Orthorhombic GaAl2In3P3Sb3 from first principles

GaAl2In3P3Sb3 was modelled from GaAl5P3Sb3 (Pmm2; itself made from AlSb by substitution) by replacing 60% of the Al by In in an ordered pattern.

How was it computed?
VASP relaxed the cell in r2SCAN, with PBE PAW potentials (Al, P, Ga_d, In_d, Sb), a 450 eV cutoff, Gaussian smearing of 0.1 eV. That geometry also served for the hybrid HSE06 (VASP). A copy was also relaxed with PBEsol (VASP).

Computing times, on virtual CPUs of a shared Intel Xeon server
Method | k-points | One run
r2SCAN (VASP) | 7×3×5 | 5.6 min on 2 CPUs
PBEsol (VASP) | 7×3×5 | 4.5 min on 1 CPU
LAK (VASP) | 7×3×5 | 14 min on 1 CPU
TM (VASP) | 7×3×5 | 2.6 min on 4 CPUs
HSE06 (VASP) | 4×2×3 | 8 min on 16 CPUs
HSEsol (VASP) | 4×2×3 | 4.7 min on 16 CPUs
One run is the wall time to compute the 12-atom cell from scratch, at fixed geometry with those k-points, plus any analysis of its bands, orbitals and charges, which differs between methods.

Spin-orbit coupling is left out of the properties listed below, though the crystal holds Sb. The formation energy's elemental references include orthorhombic P.

What does the calculation predict?
Property | r2SCAN | HSE06 | PBEsol
Band gap (eV) | 0.39 | 0.65 | 0.00
Formation energy (eV/atom) | −0.334 | n/a | −0.186
Volume per atom (Å³) | 27.10 | n/a | 26.82
Bulk modulus (GPa) | 61 | n/a | 58

In r2SCAN the valence edge is mainly Sb p.

What is known of its stability?
At 0 K, PBEsol finds no imaginary vibration at the zone centre. Its r2SCAN energy of mixing from GaAl5P3Sb3 and GaIn5P3Sb3 in the Pmm2 structure is +5 meV/atom.

Where are the atoms?
The crystal is orthorhombic (Pmm2). Its primitive cell in POSCAR format:
GaAl2In3P3Sb3
1.0
4.2276 0 0
0 12.8492 0
0 0 5.9875
Al In P Ga Sb
2 3 3 1 3
Direct
0 0.8533 0.0229
0 0.1467 0.0229
0.5 0 0.5223
0.5 0.3136 0.4728
0.5 0.6864 0.4728
0 0 0.7767
0.5 0.1493 0.232
0.5 0.8507 0.232
0 0.5 0.976
0 0.3181 0.7693
0.5 0.5 0.231
0 0.6819 0.7693